Relaxed structures: Ge11Si3

In Ge11Si3, one Ge atom in 22 (site 6 of 11) was replaced by In or Sb. All runs used one cell of 28 atoms, in which the atoms and the lattice relaxed.

Ge11Si3 (P1), relaxed in r2SCAN:
28
Lattice="-6.5845 1.9894 -0.0023 -0.0014 7.9531 -0.0014 1.1943 -3.9747 -11.8403" pbc="T T T"
Ge 0.613 -1.986 -10.567
Ge 0.612 1.99 -10.568
Ge -1.815 -1.987 -10.18
Ge -1.816 1.99 -10.181
Ge -2.437 0.002 -8.894
Ge -2.438 3.979 -8.895
Si -4.799 0.002 -8.474
Si -4.8 3.978 -8.475
Ge -5.38 1.991 -7.24
Ge -5.381 5.967 -7.24
Ge -1.202 0.001 -6.775
Ge -1.203 3.977 -6.776
Ge -1.794 1.99 -5.483
Ge -1.795 5.966 -5.484
Ge -4.205 1.99 -5.083
Ge -4.206 5.966 -5.084
Ge -4.794 3.979 -3.789
Ge -4.795 7.955 -3.789
Ge -0.619 1.988 -3.328
Ge -0.62 5.965 -3.328
Si -1.196 0.001 -2.09
Si -1.197 3.978 -2.091
Ge -3.564 3.977 -1.658
Ge -3.565 7.954 -1.659
Si -4.179 1.99 -0.435
Si -4.18 5.966 -0.436
Ge -6.551 1.989 -0.027
Ge -6.552 5.965 -0.027

Ge11Si3 (P1), relaxed in r2SCAN+rVV10:
28
Lattice="-6.5647 1.9836 -0.0024 -0.0013 7.9299 -0.0014 1.1905 -3.963 -11.8039" pbc="T T T"
Ge 0.611 -1.98 -10.535
Ge 0.61 1.985 -10.535
Ge -1.809 -1.981 -10.149
Ge -1.81 1.984 -10.149
Ge -2.429 0.002 -8.866
Ge -2.43 3.967 -8.867
Si -4.785 0.002 -8.448
Si -4.785 3.967 -8.448
Ge -5.364 1.985 -7.217
Ge -5.365 5.95 -7.218
Ge -1.199 0.001 -6.754
Ge -1.199 3.966 -6.755
Ge -1.788 1.984 -5.466
Ge -1.789 5.949 -5.467
Ge -4.193 1.984 -5.068
Ge -4.193 5.949 -5.068
Ge -4.78 3.967 -3.778
Ge -4.781 7.932 -3.778
Ge -0.617 1.983 -3.318
Ge -0.618 5.948 -3.319
Si -1.193 0.001 -2.085
Si -1.193 3.966 -2.085
Ge -3.554 3.966 -1.654
Ge -3.555 7.931 -1.655
Si -4.167 1.984 -0.434
Si -4.167 5.949 -0.435
Ge -6.532 1.983 -0.026
Ge -6.533 5.948 -0.027

In substituting for Ge (site 6 of 11) in Ge11Si3 (P1), 1 in 22, relaxed in r2SCAN:
28
Lattice="-6.6281 1.9821 0.0145 0.0009 7.9315 -0.0011 1.2313 -3.964 -11.9892" pbc="T T T"
Ge -5.353 1.99 -11.957
Ge 0.639 -1.987 -10.699
Ge 0.647 1.993 -10.676
Ge -1.797 -1.994 -10.382
Ge -1.808 1.995 -10.343
Ge -2.457 -0.021 -9.13
Ge -2.406 3.989 -9.02
Si -4.779 -0.008 -8.604
Si -4.764 3.977 -8.573
Ge -5.262 1.982 -7.351
Ge -5.38 5.953 -7.317
In -1.169 0.003 -6.902
Ge -1.182 3.968 -6.862
Ge -1.808 2.053 -5.425
Ge -1.839 5.882 -5.447
Ge -4.215 2.009 -5.132
Ge -4.248 5.917 -5.124
Ge -4.836 7.932 -3.851
Ge -4.864 3.961 -3.79
Ge -0.631 2.009 -3.291
Ge -0.62 5.922 -3.329
Si -1.219 -0.008 -2.098
Si -1.203 3.975 -2.033
Ge -3.595 3.97 -1.665
Ge -3.604 7.925 -1.72
Si -4.222 1.96 -0.472
Si -4.216 5.97 -0.45
Ge -6.597 1.976 -0.011

In substituting for Ge (site 6 of 11) in Ge11Si3 (P1), 1 in 22, relaxed in PBEsol:
28
Lattice="-6.6234 1.9805 0.0145 0.0002 7.9226 -0.0017 1.2311 -3.9587 -11.9791" pbc="T T T"
Ge -5.345 1.99 -11.943
Ge 0.64 -1.986 -10.689
Ge 0.646 1.993 -10.665
Ge -1.794 -1.992 -10.377
Ge -1.807 1.995 -10.335
Ge -2.456 -0.022 -9.122
Ge -2.406 3.987 -9.014
Si -4.776 -0.009 -8.596
Si -4.761 3.976 -8.567
Ge -5.262 1.981 -7.347
Ge -5.378 5.947 -7.313
In -1.169 0.004 -6.898
Ge -1.183 3.964 -6.858
Ge -1.804 2.049 -5.42
Ge -1.837 5.88 -5.443
Ge -4.212 2.009 -5.13
Ge -4.247 5.909 -5.122
Ge -4.834 7.925 -3.851
Ge -4.86 3.956 -3.783
Ge -0.631 2.007 -3.283
Ge -0.619 5.915 -3.323
Si -1.218 -0.009 -2.094
Si -1.202 3.972 -2.025
Ge -3.591 3.967 -1.661
Ge -3.601 7.916 -1.723
Si -4.219 1.957 -0.475
Si -4.213 5.966 -0.452
Ge -6.59 1.974 -0.012

In substituting for Ge (site 6 of 11) in Ge11Si3 (P1), 1 in 22, relaxed in r2SCAN+rVV10:
28
Lattice="-6.6078 1.9753 0.0151 0.001 7.9044 -0.0011 1.2286 -3.9504 -11.9544" pbc="T T T"
Ge -5.335 1.984 -11.918
Ge 0.638 -1.981 -10.667
Ge 0.645 1.987 -10.643
Ge -1.789 -1.988 -10.353
Ge -1.801 1.989 -10.312
Ge -2.448 -0.022 -9.104
Ge -2.397 3.976 -8.993
Si -4.763 -0.009 -8.577
Si -4.748 3.964 -8.547
Ge -5.245 1.975 -7.328
Ge -5.363 5.932 -7.294
In -1.165 0.003 -6.882
Ge -1.177 3.955 -6.843
Ge -1.801 2.047 -5.408
Ge -1.833 5.862 -5.43
Ge -4.202 2.003 -5.118
Ge -4.235 5.896 -5.109
Ge -4.849 3.946 -3.778
Ge -4.821 7.905 -3.842
Ge -0.628 2.002 -3.28
Ge -0.617 5.902 -3.32
Si -1.215 -0.009 -2.092
Si -1.199 3.962 -2.024
Ge -3.584 3.957 -1.66
Ge -3.593 7.897 -1.718
Si -4.21 1.953 -0.472
Si -4.203 5.951 -0.449
Ge -6.577 1.969 -0.011

Sb substituting for Ge (site 6 of 11) in Ge11Si3 (P1), 1 in 22, relaxed in r2SCAN:
28
Lattice="-6.6549 2.0058 -0.0176 0.006 8.043 -0.0107 1.1804 -4.0047 -11.8981" pbc="T T T"
Ge 0.596 -1.994 -10.644
Ge 0.608 2.03 -10.635
Ge -1.849 -2.031 -10.291
Ge -1.846 2.052 -10.281
Ge -2.554 0.007 -9.121
Ge -2.477 4.04 -8.97
Si -4.883 -0.018 -8.56
Si -4.844 4.054 -8.562
Ge -5.282 2.025 -7.326
Ge -5.433 6.036 -7.294
Sb -1.232 0.001 -6.822
Ge -1.212 4.027 -6.846
Ge -1.85 2.143 -5.417
Ge -1.863 5.911 -5.426
Ge -4.273 2.022 -5.078
Ge -4.294 6.023 -5.108
Ge -4.869 4.031 -3.793
Ge -4.851 8.04 -3.82
Ge -0.627 2.02 -3.285
Ge -0.617 6.025 -3.305
Si -1.229 0 -2.092
Si -1.217 4.028 -2.072
Ge -3.601 4.022 -1.665
Ge -3.605 8.039 -1.69
Si -4.234 2.004 -0.476
Si -4.227 6.04 -0.47
Ge -6.617 2.002 -0.049
Ge -6.606 6.03 -0.035

Sb substituting for Ge (site 6 of 11) in Ge11Si3 (P1), 1 in 22, relaxed in PBEsol:
28
Lattice="-6.6544 2.0101 -0.0198 0.0019 8.0466 -0.0132 1.1794 -4.0033 -11.8792" pbc="T T T"
Ge 0.595 -1.991 -10.63
Ge 0.603 2.034 -10.624
Ge -1.848 -2.029 -10.275
Ge -1.848 2.059 -10.268
Ge -2.557 0.012 -9.111
Ge -2.483 4.046 -8.959
Si -4.851 4.062 -8.555
Si -4.887 -0.014 -8.548
Ge -5.285 2.032 -7.32
Ge -5.436 6.043 -7.288
Sb -1.234 0.003 -6.813
Ge -1.215 4.031 -6.841
Ge -1.853 2.148 -5.41
Ge -1.866 5.915 -5.419
Ge -4.278 2.026 -5.072
Ge -4.298 6.031 -5.104
Ge -4.869 4.037 -3.788
Ge -4.855 8.047 -3.817
Ge -0.627 2.021 -3.278
Ge -0.619 6.03 -3.298
Si -1.23 0.002 -2.087
Si -1.219 4.031 -2.071
Ge -3.6 4.025 -1.662
Ge -3.607 8.045 -1.689
Si -4.234 2.008 -0.477
Si -4.228 6.044 -0.474
Ge -6.614 2.006 -0.05
Ge -6.605 6.035 -0.039

Sb substituting for Ge (site 6 of 11) in Ge11Si3 (P1), 1 in 22, relaxed in r2SCAN+rVV10:
28
Lattice="-6.5923 1.9821 -0.0007 0.0237 8.0073 0.0202 1.1776 -4.0299 -11.8677" pbc="T T T"
Ge 0.605 -2.029 -10.612
Ge 0.621 1.982 -10.584
Ge -1.821 -2.073 -10.256
Ge -1.813 1.995 -10.226
Ge -2.512 -0.047 -9.085
Ge -2.432 3.973 -8.915
Si -4.828 -0.06 -8.516
Si -4.786 3.997 -8.502
Ge -5.213 1.974 -7.285
Ge -5.361 5.968 -7.235
Sb -1.212 -0.021 -6.787
Ge -1.184 3.985 -6.8
Ge -1.819 2.115 -5.381
Ge -1.827 5.852 -5.38
Ge -4.24 5.972 -5.058
Ge -4.227 1.992 -5.043
Ge -4.812 3.987 -3.756
Ge -4.783 7.978 -3.773
Ge -0.615 2.005 -3.257
Ge -0.594 5.988 -3.27
Si -1.213 -0.012 -2.09
Si -1.194 4.002 -2.05
Ge -3.562 3.993 -1.635
Ge -3.555 7.989 -1.649
Si -4.191 1.979 -0.466
Si -4.177 5.999 -0.44
Ge -6.557 1.98 -0.034
Ge -6.54 5.994 0.001
